Tetragonal NaFeS2 from first principles

This crystal was built from NaFeO2 (P212121) by replacing O by S.

VASP relaxed the cell in PBEsol, with PBE PAW potentials (Na_pv, S, Fe), a 520 eV cutoff, Gaussian smearing of 0.1 eV. That geometry also served for the hybrid HSEsol (VASP).

Computing times, on virtual CPUs of a shared AMD EPYC server
Method | k-points | One run
PBEsol (VASP) | 5×5×4 | 3.1 min on 12 CPUs
HSEsol (VASP) | 3×3×2 | 21 min on 16 CPUs
One run is the wall time to compute the 16-atom cell from scratch, at fixed geometry with those k-points, plus any analysis of its bands, orbitals and charges, which differs between methods.

The formation energy's elemental references include the S8 molecule. Bulk NaFeS2 was computed with one antiparallel order, which can lower its symmetry. At its relaxed geometry under PBEsol, the parallel order ends about 385 meV per magnetic atom higher, and no other order was tried.

The crystal is tetragonal (P41212). Its primitive cell in fractional coordinates:
a, b, c = 6.061, 6.061, 9.159 Å; α, β, γ = 90°, 90°, 90°
S 0.4254 0.2699 0.0791
S 0.0746 0.7301 0.5791
S 0.0199 0.6754 0.1709
S 0.5199 0.8246 0.8291
S 0.9801 0.1754 0.3291
S 0.4801 0.3246 0.6709
S 0.9254 0.2301 0.9209
S 0.5746 0.7699 0.4209
Na 0.0085 0.2585 0.625
Na 0.5085 0.2415 0.375
Na 0.9915 0.7585 0.875
Na 0.4915 0.7415 0.125
Fe 0.5788 0.1712 0.875
Fe 0.4212 0.6712 0.625
Fe 0.0788 0.3288 0.125
Fe 0.9212 0.8288 0.375

Property | Method and value
Band gap (eV) | PBEsol gives 0.08, HSEsol gives 2.10
Formation energy (eV/atom) | PBEsol gives −0.661
Volume per atom (Å³) | PBEsol gives 21.03